Computed properties of NbV2Pb6 (C222)

NbV2Pb6 was derived from NbGe2 (P6222) by replacing 66.7% of the Nb by V in an ordered pattern, then replacing Ge by Pb.

How was it computed?
r2SCAN: meta-GGA DFT (VASP), gave the structure
PBEsol: plane-wave DFT (GPAW), relaxed for itself
PET-OMat-S: machine-learned potential, relaxed for itself
revTPSS: meta-GGA DFT (VASP), at the r2SCAN geometry

Computing times, on virtual CPUs of a shared Intel Xeon server
Method | k-points | One run
r2SCAN (VASP) | 7×7×4 | not given
r2SCAN (GPAW) | 7×7×4 | 8.5 min on 8 CPUs
PBEsol (GPAW) | 7×7×4 | 2.9 min on 8 CPUs
revTPSS (VASP) | 7×7×4 | not given
PET-OMat-S | n/a | under 1 s on 1 CPU
One run is the wall time to compute the 9-atom cell from scratch, at fixed geometry with those k-points, plus any analysis of its bands, orbitals and charges, which differs between methods.

r2SCAN tends to overstate a metal's moments. The density of states is a broadened average over interpolated bands, and can be 20% or more from the value at the Fermi level itself. The spins were started parallel, and another order may lie lower.

Where are the atoms?
data_NbV2Pb6
_symmetry_space_group_name_H-M 'C222'
_symmetry_Int_Tables_number 21
_cell_length_a 5.679
_cell_length_b 9.802
_cell_length_c 7.792
_cell_angle_alpha 90
_cell_angle_beta 90
_cell_angle_gamma 90
loop_
_atom_site_label
_atom_site_fract_x
_atom_site_fract_y
_atom_site_fract_z
Pb1 0 0.1735 0
Pb2 0.2585 0.0852 0.6695
Nb1 0 0.5 0
V1 0.25 0.25 0.3453

What does the calculation predict?
Property | r2SCAN | PBEsol | PET-OMat-S | revTPSS
Formation energy (eV/atom) | 0.362 | 0.418 | 0.506 | n/a
Spin moment per atom (μB) | 0.50 | 0.34 | n/a | 0.45
Volume per atom (Å³) | 24.10 | 22.29 | 24.39 | n/a
Bulk modulus (GPa) | n/a | n/a | 40 | n/a
Density of states at E_F (states/eV per atom) | 0.65 | 0.74 | n/a | 0.74

It has no band gap in r2SCAN.

What is known of its stability?
At 0 K, PET-OMat-S finds no imaginary vibration in a supercell of 72 atoms. In r2SCAN it is unstable against its elements.